Relaxed structures: GeSi3O8

In GeSi3O8, one Si atom in 9 (site 2 of 2) was replaced by B or Ga. All runs used one cell of 36 atoms, in which the atoms and the lattice relaxed.

B substituting for Si (site 2 of 2) in GeSi3O8 (C2/m), 1 in 9, relaxed in LDA (VASP):
36
Lattice="4.2384 -2.6999 -4.2161 -4.284 -2.7046 -4.2579 -0.0183 5.4072 -4.2387" pbc="T T T"
O -1.34 -0.017 -9.769
O 0.845 -1.295 -9.308
O 0.823 1.281 -9.316
Ge 0.028 -2.788 -8.526
Si -0.029 -0.028 -8.495
B 3.334 2.706 -8.386
O -0.95 -4.192 -7.705
O -0.855 -1.338 -7.665
O -0.844 1.278 -7.651
O 3.309 1.496 -7.666
O -2.939 0.033 -7.154
O 1.289 0.004 -7.197
O -2.873 2.681 -7.159
O 1.304 -2.722 -7.107
O 1.283 2.691 -7.127
Si -2.147 -1.342 -6.364
Si 2.096 -1.327 -6.392
Si -2.111 1.376 -6.367
Si -2.157 3.996 -6.398
Si 2.085 1.351 -6.311
Si 2.06 4.061 -6.296
O -1.291 -2.716 -5.646
O 2.942 0 -5.613
O -1.265 2.719 -5.561
O 2.877 -2.703 -5.456
O -1.281 0.022 -5.546
O -3.343 -1.367 -5.156
O 0.843 -1.288 -5.079
O 0.856 1.295 -5.057
O 0.892 4.096 -5.101
Ge -0.029 -2.705 -4.258
Si 0 0.022 -4.236
Ge 0.057 2.794 -4.249
O -0.832 -1.273 -3.397
O -0.832 1.317 -3.396
O 1.327 0.002 -2.968

Ga substituting for Si (site 2 of 2) in GeSi3O8 (C2/m), 1 in 9, relaxed in LDA (VASP):
36
Lattice="4.224 -2.7446 -4.2243 -4.2756 -2.7454 -4.2752 -0.025 5.4855 -4.2469" pbc="T T T"
O -1.35 -0.024 -9.805
O 0.788 -1.303 -9.334
O 0.776 1.303 -9.339
Ge -0.07 -2.738 -8.506
Si -0.057 -0.003 -8.509
O -0.908 -1.297 -7.667
O -0.876 1.306 -7.66
O -0.949 -4.073 -7.617
O 3.322 1.314 -7.588
O 1.237 -2.748 -7.156
O -2.95 0.026 -7.166
O 1.245 -0.027 -7.207
O -2.893 2.745 -7.18
O 1.293 2.717 -7.155
Si 2.064 -1.394 -6.377
Si -2.164 -1.346 -6.377
Si 2.087 1.342 -6.369
Si -2.14 1.389 -6.369
O -1.369 -2.721 -5.591
O 2.817 -2.75 -5.566
O 2.874 -0.03 -5.581
O -1.314 2.744 -5.591
O -1.321 0.023 -5.539
O -3.399 -1.319 -5.159
O 0.8 -1.311 -5.086
O 0.831 1.292 -5.079
O 0.872 4.068 -5.129
Ge -0.026 -2.745 -4.25
Si -0.02 -0.001 -4.238
Ge -0.007 2.734 -4.241
O -0.852 -1.307 -3.407
O -0.865 1.298 -3.413
O 1.274 0.02 -2.942
Si -2.138 -1.373 -2.138
Si 2.112 -1.372 -2.112
Ga 0 0 0
